Tetragonal Hf3Fe2Cu from first principles

The starting structure is a calculated one from the Alexandria database (agm003437294).

Method
PBEsol: plane-wave DFT (GPAW), gave the structure
MACE-MPA-0: machine-learned potential, relaxed for itself
MS-PBEl: meta-GGA DFT (VASP), at the PBEsol geometry
r2SCAN: meta-GGA DFT (VASP), relaxed for itself

Computing times, on virtual CPUs of a shared Intel Xeon server
Method | k-points | One run
PBEsol (GPAW) | 13×13×4 | 3.4 min on 2 CPUs
MS-PBEl (VASP) | 13×13×4 | not given
r2SCAN (VASP) | 13×13×4 | not given
MACE-MPA-0 | n/a | under 1 s on 1 CPU
PBEsol+DMFT (w2dynamics) | 14×14×4 | not given
One run is the wall time to compute the 6-atom cell from scratch, at fixed geometry with those k-points, plus any analysis of its bands, orbitals and charges, which differs between methods. DMFT's k-points and times are for primitive cells, which can have fewer atoms, and one run covers its bands and all the iterations of its loop.

The properties listed below are for a state with no moment on Fe. MS-PBEl is a meta-GGA “made simple”, meant for molecules on metals. The density of states is a broadened average over interpolated bands, and can be 20% or more from the value at the Fermi level itself.

Structure
data_Hf3Fe2Cu
_symmetry_space_group_name_H-M 'P4/mmm'
_symmetry_Int_Tables_number 123
_cell_length_a 3.102
_cell_length_b 3.102
_cell_length_c 9.657
_cell_angle_alpha 90
_cell_angle_beta 90
_cell_angle_gamma 90
loop_
_atom_site_label
_atom_site_fract_x
_atom_site_fract_y
_atom_site_fract_z
Fe1 0.5 0.5 0.1629
Cu1 0.5 0.5 0.5
Hf1 0 0 0
Hf2 0 0 0.3237

Properties
Method | Formation energy (eV/atom) | Volume per atom (Å³) | Bulk modulus (GPa) | Density of states at E_F (states/eV per atom)
PBEsol | −0.276 | 15.48 | n/a | 0.59
MACE-MPA-0 | −0.259 | 15.99 | 134 | n/a
MS-PBEl | n/a | n/a | n/a | 0.47
r2SCAN | −0.140 | 15.62 | n/a | 0.44

It has no band gap in PBEsol, and the states at the Fermi level are mainly Fe d and Hf d. Dynamical mean-field theory (PBEsol+DMFT in w2dynamics; U = 6.6 eV and J = 0.82 eV on Fe d) describes the paramagnet at 600 K. Such results depend on U and J. The paramagnet is a Fermi liquid. It has a mass enhancement of 1.2 and no large unscreened d moment.

Stability
At 0 K, MACE-MPA-0 finds no imaginary vibration in a supercell of 24 atoms.